Relaxed structures: CuScF4

In CuScF4, every Cu atom was replaced by Li, Au or Hg. Each began in the structure of CuScF4, and the atoms and the lattice relaxed within its symmetry.

CuScF4 (R-3m), unstable to distortion according to a learned potential, relaxed in r2SCAN (VASP):
{"group": "R-3m", "cell": {"a": 3.69, "c": 17.84}, "sites": [["Cu", "3a", 0, 0, 0], ["F", "6c", 0, 0, 0.1393], ["F", "6c", 0, 0, 0.3867], ["Sc", "3b", 0, 0, 0.5]]}

CuScF4 (R-3m), unstable to distortion according to a learned potential, relaxed in PBEsol (VASP):
{"group": "R-3m", "cell": {"a": 3.672, "c": 17.785}, "sites": [["Cu", "3a", 0, 0, 0], ["F", "6c", 0, 0, 0.1391], ["F", "6c", 0, 0, 0.3865], ["Sc", "3b", 0, 0, 0.5]]}

LiScF4 (R-3m), unstable to distortion according to a learned potential, relaxed in r2SCAN (VASP):
{"group": "R-3m", "cell": {"a": 3.675, "c": 16.93}, "sites": [["F", "6c", 0, 0, 0.1356], ["F", "6c", 0, 0, 0.3825], ["Li", "3a", 0, 0, 0], ["Sc", "3b", 0, 0, 0.5]]}

LiScF4 (R-3m), unstable to distortion according to a learned potential, relaxed in PBEsol (VASP):
{"group": "R-3m", "cell": {"a": 3.666, "c": 16.991}, "sites": [["F", "6c", 0, 0, 0.1361], ["F", "6c", 0, 0, 0.3833], ["Li", "3a", 0, 0, 0], ["Sc", "3b", 0, 0, 0.5]]}

AuScF4 (R-3m), unstable to distortion according to a learned potential, relaxed in r2SCAN (VASP):
{"group": "R-3m", "cell": {"a": 3.722, "c": 20.194}, "sites": [["Au", "3a", 0, 0, 0], ["F", "6c", 0, 0, 0.1436], ["F", "6c", 0, 0, 0.4002], ["Sc", "3b", 0, 0, 0.5]]}

AuScF4 (R-3m), unstable to distortion according to a learned potential, relaxed in PBEsol (VASP):
{"group": "R-3m", "cell": {"a": 3.704, "c": 20.036}, "sites": [["Au", "3a", 0, 0, 0], ["F", "6c", 0, 0, 0.1436], ["F", "6c", 0, 0, 0.3996], ["Sc", "3b", 0, 0, 0.5]]}

HgScF4 (R-3m), unstable to distortion according to a learned potential, relaxed in PBEsol (VASP):
{"group": "R-3m", "cell": {"a": 3.677, "c": 21.427}, "sites": [["F", "6c", 0, 0, 0.1451], ["F", "6c", 0, 0, 0.4053], ["Hg", "3a", 0, 0, 0], ["Sc", "3b", 0, 0, 0.5]]}
